Relaxed structures: NbP

Biaxial strain was applied to NbP in the (110) plane. Positive strain is tensile. The atoms and the rest of the lattice relaxed, so that the only stress is the imposed one.

NbP (I41md), -3% biaxial strain in the (110) plane, relaxed in PBE (VASP):
{"group": "Fdd2", "cell": {"a": 4.586, "b": 4.792, "c": 11.09}, "sites": [["Nb", "8a", 0, 0, 0.7495], ["P", "8a", 0, 0, 0.1679]]}

NbP (I41md), -1.5% biaxial strain in the (110) plane, relaxed in PBE (VASP):
{"group": "Fdd2", "cell": {"a": 4.656, "b": 4.759, "c": 11.262}, "sites": [["Nb", "8a", 0, 0, 0.7497], ["P", "8a", 0, 0, 0.1677]]}

NbP (I41md), +1.5% biaxial strain in the (110) plane, relaxed in PBE (VASP):
{"group": "Fdd2", "cell": {"a": 4.698, "b": 4.798, "c": 11.605}, "sites": [["Nb", "8a", 0, 0, 0.4997], ["P", "8a", 0, 0, 0.083]]}

NbP (I41md), +3% biaxial strain in the (110) plane, relaxed in PBE (VASP):
{"group": "Fdd2", "cell": {"a": 4.67, "b": 4.869, "c": 11.776}, "sites": [["Nb", "8a", 0, 0, 0.4993], ["P", "8a", 0, 0, 0.0833]]}

NbP (I41md), +3% biaxial strain in the (110) plane, other dimensions held, relaxed in PBE (VASP):
{"group": "Fdd2", "cell": {"a": 4.727, "b": 4.869, "c": 11.776}, "sites": [["Nb", "8a", 0, 0, 0.4995], ["P", "8a", 0, 0, 0.0831]]}
